Relaxed structures: WSSe

Biaxial strain was applied to WSSe in the (0001) plane. Positive strain is tensile. The atoms and the rest of the lattice relaxed, so that the only stress is the imposed one.

WSSe (P-6m2), -1% biaxial strain in the (0001) plane, relaxed in r2SCAN+D3(BJ) (VASP):
{"group": "P-6m2", "cell": {"a": 3.199, "c": 12.792}, "sites": [["S", "2g", 0, 0, 0.3787], ["Se", "2h", "1/3", "2/3", 0.1331], ["W", "1a", 0, 0, 0], ["W", "1d", "1/3", "2/3", 0.5]]}

WSSe (P-6m2), -1% biaxial strain in the (0001) plane, relaxed in rev-vdW-DF2 (VASP):
{"group": "P-6m2", "cell": {"a": 3.201, "c": 12.808}, "sites": [["S", "2g", 0, 0, 0.3776], ["Se", "2h", "1/3", "2/3", 0.1348], ["W", "1a", 0, 0, 0], ["W", "1d", "1/3", "2/3", 0.5]]}

WSSe (P-6m2), -0.5% biaxial strain in the (0001) plane, relaxed in r2SCAN+D3(BJ) (VASP):
{"group": "P-6m2", "cell": {"a": 3.215, "c": 12.768}, "sites": [["S", "2g", 0, 0, 0.3789], ["Se", "2h", "1/3", "2/3", 0.1329], ["W", "1a", 0, 0, 0], ["W", "1d", "1/3", "2/3", 0.5]]}

WSSe (P-6m2), -0.5% biaxial strain in the (0001) plane, relaxed in rev-vdW-DF2 (VASP):
{"group": "P-6m2", "cell": {"a": 3.217, "c": 12.779}, "sites": [["S", "2g", 0, 0, 0.3778], ["Se", "2h", "1/3", "2/3", 0.1346], ["W", "1a", 0, 0, 0], ["W", "1d", "1/3", "2/3", 0.5]]}

WSSe (P-6m2), +0.5% biaxial strain in the (0001) plane, relaxed in r2SCAN+D3(BJ) (VASP):
{"group": "P-6m2", "cell": {"a": 3.247, "c": 12.719}, "sites": [["S", "2g", 0, 0, 0.3793], ["Se", "2h", "1/3", "2/3", 0.1324], ["W", "1a", 0, 0, 0], ["W", "1d", "1/3", "2/3", 0.5]]}

WSSe (P-6m2), +0.5% biaxial strain in the (0001) plane, relaxed in rev-vdW-DF2 (VASP):
{"group": "P-6m2", "cell": {"a": 3.25, "c": 12.728}, "sites": [["S", "2g", 0, 0, 0.3782], ["Se", "2h", "1/3", "2/3", 0.1341], ["W", "1a", 0, 0, 0], ["W", "1d", "1/3", "2/3", 0.5]]}

WSSe (P-6m2), +1% biaxial strain in the (0001) plane, relaxed in r2SCAN+D3(BJ) (VASP):
{"group": "P-6m2", "cell": {"a": 3.264, "c": 12.692}, "sites": [["S", "2g", 0, 0, 0.3794], ["Se", "2h", "1/3", "2/3", 0.1322], ["W", "1a", 0, 0, 0], ["W", "1d", "1/3", "2/3", 0.5]]}

WSSe (P-6m2), +1% biaxial strain in the (0001) plane, relaxed in rev-vdW-DF2 (VASP):
{"group": "P-6m2", "cell": {"a": 3.266, "c": 12.699}, "sites": [["S", "2g", 0, 0, 0.3783], ["Se", "2h", "1/3", "2/3", 0.1339], ["W", "1a", 0, 0, 0], ["W", "1d", "1/3", "2/3", 0.5]]}

WSSe (P-6m2), +1% biaxial strain in the (0001) plane, other dimensions held, relaxed in r2SCAN+D3(BJ) (VASP):
{"group": "P-6m2", "cell": {"a": 3.264, "c": 12.743}, "sites": [["S", "2g", 0, 0, 0.3799], ["Se", "2h", "1/3", "2/3", 0.1318], ["W", "1a", 0, 0, 0], ["W", "1d", "1/3", "2/3", 0.5]]}

WSSe (P-6m2), +1% biaxial strain in the (0001) plane, other dimensions held, relaxed in rev-vdW-DF2 (VASP):
{"group": "P-6m2", "cell": {"a": 3.266, "c": 12.758}, "sites": [["S", "2g", 0, 0, 0.3788], ["Se", "2h", "1/3", "2/3", 0.1333], ["W", "1a", 0, 0, 0], ["W", "1d", "1/3", "2/3", 0.5]]}
